Relaxed structures: LaC2

Films of LaC2 with (110) faces were cut to different thicknesses. Each has the bulk's composition, and bare surfaces. The in-plane lattice was held at the bulk's, and all atoms relaxed.

The (110) surface of LaC2 (I4/mmm), 5.5 Å film, relaxed in r2SCAN (VASP):
6
Lattice="4.3123 0.0229 0 -0.7147 4.2528 0 0 0 15.7486" pbc="T T F"
C 3.818 0.439 6.482
C -0.22 3.836 6.482
La 1.799 2.138 6.576
La 0 0 9.173
C 2.294 1.722 9.267
C 1.304 2.554 9.267

The (110) surface of LaC2 (I4/mmm), 11.0 Å film, relaxed in r2SCAN (VASP):
12
Lattice="4.3123 0.0229 0 -0.7147 4.2528 0 0 0 21.246" pbc="T T F"
C 3.821 0.436 6.394
C -0.224 3.84 6.394
La 1.799 2.138 6.548
La 0 0 9.248
C 2.295 1.72 9.207
C 1.302 2.556 9.207
C 3.816 0.441 12.039
La 1.799 2.138 11.998
C -0.218 3.835 12.039
La 0 0 14.698
C 2.29 1.725 14.852
C 1.308 2.551 14.852
